Relaxed structures: ZrTiPd2Si4

Shear strain was applied to ZrTiPd2Si4 between [010] and [001]. The strain is the decrease of the right angle between them, in hundredths of a radian. Indices refer to the conventional cell of the ordered crystal (Pm). Only the atoms relaxed in the strained cells.

ZrTiPd2Si4 (Pm), +1.5% shear strain between [010] and [001], relaxed in PBEsol (VASP):
8
Lattice="-0.0002 -0.0252 4.8421 3.7366 0.028 0 0.0505 6.7266 0" pbc="T T T"
Si 0.03 3.776 0.683
Ti 1.909 5.566 0.691
Si 0.002 0.231 1.71
Zr 1.882 2.178 1.745
Pd 3.77 4.582 3.023
Si 1.917 6.359 3.201
Si 1.901 3.094 4.1
Pd 3.737 1.133 4.216

ZrTiPd2Si4 (Pm), +3% shear strain between [010] and [001], relaxed in PBEsol (VASP):
8
Lattice="-0.0004 -0.0252 4.8421 3.7366 0.056 0 0.1009 6.7266 0" pbc="T T T"
Si 0.059 3.775 0.682
Ti 1.951 5.58 0.691
Si 0.004 0.23 1.711
Zr 1.895 2.19 1.745
Pd 3.803 4.61 3.022
Si 1.965 6.374 3.202
Si 1.934 3.111 4.099
Pd 3.738 1.159 4.217

ZrTiPd2Si4 (Pm), +4.5% shear strain between [010] and [001], relaxed in PBEsol (VASP):
8
Lattice="-0.0006 -0.0252 4.8421 3.7366 0.0841 0 0.1514 6.7266 0" pbc="T T T"
Si 0.089 3.773 0.679
Ti 1.992 5.594 0.692
Si 0.005 0.227 1.713
Zr 1.908 2.201 1.746
Pd 3.838 4.639 3.019
Si 2.014 6.391 3.203
Si 1.967 3.133 4.097
Pd 3.737 1.183 4.221
